Relaxed structures: LiBa2RuO6

In LiBa2RuO6, one Ba atom in 8 was replaced by Ca or Sr. All runs used one cell of 40 atoms, in which the atoms and the lattice relaxed.

Ca substituting for Ba in LiBa2RuO6 (Fm-3m), 1 in 8, spin-polarized, relaxed in r2SCAN:
{"group": "P-43m", "cell": {"a": 8.011}, "sites": [["Ba", "1b", 0.5, 0.5, 0.5], ["Ba", "3c", 0, 0.5, 0.5], ["Ba", "3d", 0, 0, 0.5], ["Ca", "1a", 0, 0, 0], ["Li", "4e", 0.2462, 0.2462, 0.2462], ["O", "12i", 0.0113, 0.2445, 0.7555], ["O", "12i", 0.247, 0.247, 0.5183], ["Ru", "4e", 0.2455, 0.2455, 0.7545]]}

Ca substituting for Ba in LiBa2RuO6 (Fm-3m), 1 in 8, spin-polarized, relaxed in PBEsol (doubtful):
{"group": "P-43m", "cell": {"a": 7.934}, "sites": [["Ba", "1b", 0.5, 0.5, 0.5], ["Ba", "3c", 0, 0.5, 0.5], ["Ba", "3d", 0, 0, 0.5], ["Ca", "1a", 0, 0, 0], ["Li", "4e", 0.2477, 0.2477, 0.2477], ["O", "12i", 0.01, 0.2452, 0.7548], ["O", "12i", 0.2474, 0.2474, 0.516], ["Ru", "4e", 0.2461, 0.2461, 0.7539]]}

Sr substituting for Ba in LiBa2RuO6 (Fm-3m), 1 in 8, spin-polarized, relaxed in r2SCAN:
{"group": "P-43m", "cell": {"a": 8.03}, "sites": [["Ba", "1b", 0.5, 0.5, 0.5], ["Ba", "3c", 0, 0.5, 0.5], ["Ba", "3d", 0, 0, 0.5], ["Li", "4e", 0.2475, 0.2475, 0.2475], ["O", "12i", 0.0132, 0.2468, 0.7532], ["O", "12i", 0.2482, 0.2482, 0.5174], ["Ru", "4e", 0.2474, 0.2474, 0.7526], ["Sr", "1a", 0, 0, 0]]}

Sr substituting for Ba in LiBa2RuO6 (Fm-3m), 1 in 8, spin-polarized, relaxed in PBEsol (doubtful):
{"group": "P-43m", "cell": {"a": 7.953}, "sites": [["Ba", "1b", 0.5, 0.5, 0.5], ["Ba", "3c", 0, 0.5, 0.5], ["Ba", "3d", 0, 0, 0.5], ["Li", "4e", 0.2485, 0.2485, 0.2485], ["O", "12i", 0.0116, 0.2472, 0.7528], ["O", "12i", 0.2485, 0.2485, 0.5152], ["Ru", "4e", 0.2477, 0.2477, 0.7523], ["Sr", "1a", 0, 0, 0]]}
